Relaxed structures: Sc2Pd2Ge

Films of Sc2Pd2Ge were cut with (100) or (110) faces. Each has the bulk's composition, and bare surfaces. Indices refer to the conventional cell of the ordered crystal (C2/c). The in-plane lattice was held at the bulk's, and all atoms relaxed.

Sc2Pd2Ge (C2/c), relaxed in PBEsol:
{"group": "C2/c", "cell": {"a": 9.096, "b": 5.756, "c": 7.008, "beta": 110.03}, "sites": [["Ge", "4e", 0, 0.2666, 0.75], ["Pd", "8f", 0.1145, 0.3726, 0.4634], ["Sc", "8f", 0.1644, 0.1111, 0.1572]]}

The (100) surface of Sc2Pd2Ge (C2/c), 8.5 Å film, relaxed in r2SCAN:
20
Lattice="7.0563 0 0 0 5.8253 0 0 0 20.0826" pbc="T T F"
Sc 2.199 2.259 6.668
Sc 5.727 3.567 6.668
Pd 4.422 0.866 6.974
Pd 0.893 4.959 6.974
Ge 6.821 1.281 7.806
Ge 3.292 4.545 7.806
Pd 2.181 0.764 8.879
Pd 5.709 5.061 8.879
Sc 4.48 2.292 9.269
Sc 0.952 3.533 9.269
Sc 0.225 0.62 10.814
Sc 3.753 5.205 10.814
Pd 2.525 2.149 11.204
Pd 6.053 3.677 11.204
Ge 4.941 1.632 12.277
Ge 1.413 4.193 12.277
Pd 0.284 2.047 13.109
Pd 3.812 3.779 13.109
Sc 2.507 0.654 13.414
Sc 6.035 5.171 13.414

The (100) surface of Sc2Pd2Ge (C2/c), 8.5 Å film, relaxed in PBEsol:
20
Lattice="7.0076 0 0 0 5.7557 0 0 0 20.0826" pbc="T T F"
Sc 2.18 2.217 6.672
Sc 5.684 3.539 6.672
Pd 4.397 0.841 6.987
Pd 0.894 4.915 6.987
Ge 6.773 1.273 7.812
Ge 3.269 4.482 7.812
Pd 2.162 0.758 8.887
Pd 5.665 4.998 8.887
Sc 4.459 2.263 9.274
Sc 0.955 3.492 9.274
Sc 0.214 0.614 10.809
Sc 3.718 5.141 10.809
Pd 2.511 2.12 11.195
Pd 6.015 3.636 11.195
Ge 4.907 1.604 12.271
Ge 1.404 4.151 12.271
Pd 0.276 2.037 13.096
Pd 3.779 3.719 13.096
Sc 2.493 0.661 13.41
Sc 5.997 5.095 13.41

The (110) surface of Sc2Pd2Ge (C2/c), 9.5 Å film, relaxed in r2SCAN:
20
Lattice="7.0563 -0.0107 0 -1.5764 5.19 0 0 0 22.0387" pbc="T T F"
Sc 1.322 3.716 6.682
Ge 1.777 0.936 7.376
Pd -0.547 2.136 7.575
Sc 5.017 4.425 7.672
Pd 4.198 0.402 8.405
Pd 2.968 2.859 8.587
Sc 0.639 4.051 9.713
Pd 0.701 1.18 9.793
Ge 5.282 2.406 9.788
Sc 4.047 4.814 10.735
Sc 3 1.651 11.304
Pd 0.866 0.105 12.246
Sc -0.649 2.425 12.326
Ge 1.765 4.059 12.251
Pd 4.079 3.606 13.452
Pd 4.424 0.873 13.634
Sc 2.029 2.04 14.366
Pd 0.537 4.339 14.464
Ge 6.846 0.339 14.662
Sc 5.725 2.749 15.356

The (110) surface of Sc2Pd2Ge (C2/c), 9.5 Å film, relaxed in PBEsol:
20
Lattice="7.0076 -0.0002 0 -1.5578 5.1517 0 0 0 22.0387" pbc="T T F"
Sc 1.32 3.711 6.722
Ge 1.767 0.947 7.439
Pd -0.546 2.12 7.584
Sc 4.984 4.417 7.698
Pd 4.161 0.417 8.428
Pd 2.954 2.86 8.625
Sc 0.635 4.028 9.732
Pd 0.682 1.194 9.812
Ge 5.255 2.394 9.784
Sc 4.021 4.784 10.746
Sc 2.986 1.646 11.293
Pd 0.875 0.085 12.227
Sc -0.635 2.403 12.306
Ge 1.753 4.036 12.255
Pd 4.054 3.57 13.413
Pd 4.405 0.862 13.611
Sc 2.024 2.013 14.34
Pd 0.546 4.31 14.454
Ge 6.798 0.331 14.6
Sc 5.687 2.719 15.317
